Relaxed structures: LaH2

The crystal structure of LaH2 was changed from fluorite to rutile or I4/mmm. The composition was held, and the atoms and the lattice relaxed within each structure's symmetry.

LaH2 (P42/mnm), unstable to distortion according to a learned potential, relaxed in PBEsol (VASP):
{"group": "P4_2/mnm", "cell": {"a": 4.805, "c": 4.125}, "sites": [["H", "4f", 0.1622, 0.8378, 0.5], ["La", "2a", 0, 0, 0]]}
